Relaxed structures: TeSe2

In TeSe2, every Te atom was replaced by Si, S or W. Each began in the structure of TeSe2, and the atoms and the lattice relaxed within its symmetry.

TeSe2 (P41212), relaxed in OFR2 (VASP):
{"group": "P4_12_12", "cell": {"a": 6.259, "c": 9.185}, "sites": [["Se", "8b", 0.0995, 0.2906, 0.2161], ["Te", "4a", 0.0314, 0.0314, 0]]}

TeSe2 (P41212), relaxed in PBE0-1/3 (VASP):
{"group": "P4_12_12", "cell": {"a": 6.349, "c": 9.332}, "sites": [["Se", "8b", 0.1045, 0.2914, 0.2105], ["Te", "4a", 0.0472, 0.0472, 0]]}

SiSe2 (P41212), unstable to distortion according to a learned potential, relaxed in r2SCAN (our DFT code):
{"group": "P4_12_12", "cell": {"a": 6.133, "c": 7.011}, "sites": [["Se", "8b", 0.1786, 0.1933, 0.2472], ["Si", "4a", 0.0033, 0.0033, 0.5]]}

SiSe2 (P41212), unstable to distortion according to a learned potential, relaxed in PBEsol (our DFT code):
{"group": "P4_12_12", "cell": {"a": 5.888, "c": 7.166}, "sites": [["Se", "8b", 0.1647, 0.2245, 0.2415], ["Si", "4a", 0.0114, 0.0114, 0.5]]}

SiSe2 (P41212), unstable to distortion according to a learned potential, relaxed in OFR2 (VASP):
{"group": "P4_12_12", "cell": {"a": 5.925, "c": 7.165}, "sites": [["Se", "8b", 0.1679, 0.2185, 0.2423], ["Si", "4a", 0.0109, 0.0109, 0.5]]}

SSe2 (P41212), unstable to distortion according to a learned potential, relaxed in r2SCAN (our DFT code):
{"group": "P4_12_12", "cell": {"a": 6.696, "c": 7.143}, "sites": [["S", "4a", 0.097, 0.097, 0], ["Se", "8b", 0.1261, 0.3394, 0.2631]]}

SSe2 (P41212), unstable to distortion according to a learned potential, relaxed in PBEsol (our DFT code):
{"group": "P4_12_12", "cell": {"a": 6.582, "c": 6.994}, "sites": [["S", "4a", 0.0929, 0.0929, 0], ["Se", "8b", 0.1265, 0.3347, 0.2714]]}

SSe2 (P41212), unstable to distortion according to a learned potential, relaxed in OFR2 (VASP):
{"group": "P4_12_12", "cell": {"a": 6.634, "c": 7.003}, "sites": [["S", "4a", 0.0929, 0.0929, 0], ["Se", "8b", 0.1263, 0.336, 0.2702]]}

SSe2 (P41212), unstable to distortion according to a learned potential, relaxed in HSE06 (our DFT code):
{"group": "P4_12_12", "cell": {"a": 6.742, "c": 7.113}, "sites": [["S", "4a", 0.1041, 0.1041, 0], ["Se", "8b", 0.1269, 0.3469, 0.2627]]}

SSe2 (P41212), unstable to distortion according to a learned potential, relaxed in PBE0-1/3 (VASP):
{"group": "P4_12_12", "cell": {"a": 6.696, "c": 6.995}, "sites": [["S", "4a", 0.1036, 0.1036, 0], ["Se", "8b", 0.1278, 0.3461, 0.2659]]}

WSe2 (P42/mnm), unstable to distortion according to a learned potential, relaxed in r2SCAN (our DFT code):
{"group": "P4_2/mnm", "cell": {"a": 6.151, "c": 3.392}, "sites": [["Se", "4g", 0.213, 0.213, 0.5], ["W", "2a", 0, 0, 0]]}

WSe2 (P42/mnm), unstable to distortion according to a learned potential, relaxed in OFR2 (VASP):
{"group": "P4_2/mnm", "cell": {"a": 6.147, "c": 3.349}, "sites": [["Se", "4g", 0.2143, 0.2143, 0.5], ["W", "2a", 0, 0, 0]]}

WSe2 (P42/mnm), unstable to distortion according to a learned potential, relaxed in HSE06 (our DFT code):
{"group": "P4_2/mnm", "cell": {"a": 6.147, "c": 3.325}, "sites": [["Se", "4g", 0.2155, 0.2155, 0.5], ["W", "2a", 0, 0, 0]]}
